Relaxed structures: AgCu3O2

In AgCu3O2, every Ag atom was replaced by Li, Na, K or Au. Each began in the structure of AgCu3O2, and the atoms and the lattice relaxed within its symmetry.

AgCu3O2 (R-3m), relaxed in PBE (CP2K):
{"group": "R-3m", "cell": {"a": 5.696, "c": 9.6}, "sites": [["Ag", "3a", 0, 0, 0], ["Cu", "9e", 0, 0.5, 0], ["O", "6c", 0, 0, 0.2442]]}

LiCu3O2 (R-3m), relaxed in PBE (CP2K):
{"group": "R-3m", "cell": {"a": 6.038, "c": 7.539}, "sites": [["Cu", "9e", 0, 0.5, 0], ["Li", "3a", 0, 0, 0], ["O", "6c", 0, 0, 0.2458]]}

NaCu3O2 (R-3m), relaxed in PBE (CP2K):
{"group": "R-3m", "cell": {"a": 6.08, "c": 8.614}, "sites": [["Cu", "9e", 0, 0.5, 0], ["Na", "3a", 0, 0, 0], ["O", "6c", 0, 0, 0.2639]]}

KCu3O2 (R-3m), unstable to distortion according to a learned potential, relaxed in PBE (CP2K):
{"group": "R-3m", "cell": {"a": 6.234, "c": 9.375}, "sites": [["Cu", "9e", 0, 0.5, 0], ["K", "3a", 0, 0, 0], ["O", "6c", 0, 0, 0.2833]]}

AuCu3O2 (R-3m), relaxed in PBEsol (VASP) (doubtful):
{"group": "R-3m", "cell": {"a": 5.959, "c": 8.036}, "sites": [["Au", "3a", 0, 0, 0], ["Cu", "9e", 0, 0.5, 0], ["O", "6c", 0, 0, 0.254]]}

AuCu3O2 (R-3m), relaxed in PBE (CP2K):
{"group": "R-3m", "cell": {"a": 6.036, "c": 8.348}, "sites": [["Au", "3a", 0, 0, 0], ["Cu", "9e", 0, 0.5, 0], ["O", "6c", 0, 0, 0.2514]]}

KCu3O2 (R-3m), held on the lattice of AgCu3O2, relaxed in PBEsol (VASP) (doubtful):
{"group": "R-3m", "cell": {"a": 5.604, "c": 9.114}, "sites": [["Cu", "9e", 0, 0.5, 0], ["K", "3a", 0, 0, 0], ["O", "6c", 0, 0, 0.2533]]}

KCu3O2 (R-3m), held on the lattice of AgCu3O2, relaxed in PBE (CP2K):
{"group": "R-3m", "cell": {"a": 5.696, "c": 9.6}, "sites": [["Cu", "9e", 0, 0.5, 0], ["K", "3a", 0, 0, 0], ["O", "6c", 0, 0, 0.2521]]}
